Relaxed structures: SiO2

The amount of Nb in SiO2 was varied, by putting it in place of one Si atom (site 2 of 4) in cells of 60, 24 and 12 atoms. In each cell the atoms and the lattice relaxed.

Nb substituting for Si (site 2 of 4) in SiO2 (P1), 5% Nb, spin-polarized, relaxed in PBEsol:
60
Lattice="-7.6278 3.3588 6.6882 -8.7299 3.365 -5.5072 -8.432 -7.0597 0.2961" pbc="T T T"
O -11.963 0.392 -4.962
O -7.609 2.902 -4.598
Si -11.373 1.818 -4.391
Si -12.52 -0.786 -3.956
O -13.811 -0.22 -3.166
O -5.684 1.631 -3.205
O -11.348 -1.104 -2.864
O -10.779 1.489 -2.895
Si -10.172 -0.008 -2.586
O -15.786 1.46 -2.552
O -16.155 -1.163 -2.463
Si -15.068 0.026 -2.179
O -9.655 -0.146 -1.063
O -4.989 0.375 -1.028
O -14.586 0.079 -0.643
O -19.642 0.047 -0.294
O -1.447 -0.958 0.187
Si -8.636 -6.967 0.446
O -6.441 -1.069 0.546
Si -10.181 -0.263 0.469
Si -5.247 0.029 0.527
O -11.357 -1.383 0.568
O -8.172 -3.12 0.926
Si -14.966 -0.092 0.924
O -10.774 1.179 0.943
O -16.264 -1.053 1.01
O -9.084 -5.614 1.21
O -13.169 -3.253 1.207
O -3.868 -0.492 1.206
O -21.256 -1.23 1.329
Si -20.022 -0.172 1.261
O -5.704 1.357 1.342
O -17.836 -3.156 1.382
Si -7.65 -1.654 1.448
O -8.909 -0.626 1.423
O -14.53 3.797 1.497
Si -12.516 -1.81 1.623
O -15.327 1.314 1.623
O -13.675 -0.687 1.697
O -20.509 1.234 1.909
Si -8.654 -4.278 1.992
Si -17.407 -1.688 1.962
O -18.706 -0.713 2.046
Si -13.976 5.249 2.011
Nb -10.259 2.554 2.162
Si -13.645 -4.338 2.347
Si -15.166 2.655 2.489
O -9.92 -3.743 2.826
O -16.613 3.106 3.037
O -11.86 -1.993 3.113
O -14.839 -3.693 3.217
O -12.374 -4.586 3.346
O -8.844 2.516 3.439
O -11.67 2.82 3.39
O -16.803 -1.93 3.47
Si -11.263 -3.423 3.647
O -14.202 2.506 3.801
Si -16.199 -3.357 4.02
Si -12.95 3.514 4.103
O -15.885 -3.259 5.601

Nb substituting for Si (site 2 of 4) in SiO2 (P1), 12.5% Nb, spin-polarized, relaxed in PBEsol:
24
Lattice="2.5624 -3.3949 -6.0576 4.017 -3.54 5.7403 -3.5896 -7.1105 -0.004" pbc="T T T"
O 2.301 -6.837 -3.731
O 0.307 -5.089 -3.595
O -0.122 -7.717 -3.346
Si 0.906 -6.491 -2.989
O 1.104 -6.313 -1.4
Si 2.938 -13.963 -0.264
O 5.229 -7.836 -0.212
O 0.062 -8.341 -0.096
Si 1.133 -7.127 0.001
O 3.591 -10.033 0.065
O 2.656 -7.587 0.286
O 1.767 -3.08 0.293
O 2.594 -12.523 0.403
Si 3.958 -8.5 0.552
Si -1.201 -8.779 0.827
O -2.364 -7.645 0.846
Si 2.895 -11.105 1.11
O 0.682 -6.15 1.225
Nb 1.231 -4.372 1.618
O 1.523 -10.443 1.667
O -0.65 -9.099 2.35
O 2.952 -4.628 2.429
Si 0.279 -10.418 2.702
O 0.782 -10.343 4.236

Nb substituting for Si (site 2 of 4) in SiO2 (P1), 25% Nb, spin-polarized, relaxed in PBEsol:
12
Lattice="-5.124 -0.241 0.2763 1.3122 3.2935 -6.321 1.2617 -6.945 -0.6531" pbc="T T T"
O 1.954 -2.18 -6.34
O -0.036 2.257 -6.185
O -1.751 0.208 -5.774
O -2.57 2.684 -5.36
Si -1.277 1.702 -5.298
Nb -2.816 -1.057 -4.779
O 0.735 -0.675 -4.031
O -0.745 1.549 -3.754
O -1.713 -0.886 -3.222
Si -0.401 0.068 -3.128
O 0.122 0.259 -1.614
Si 1.105 -6.885 -0.686
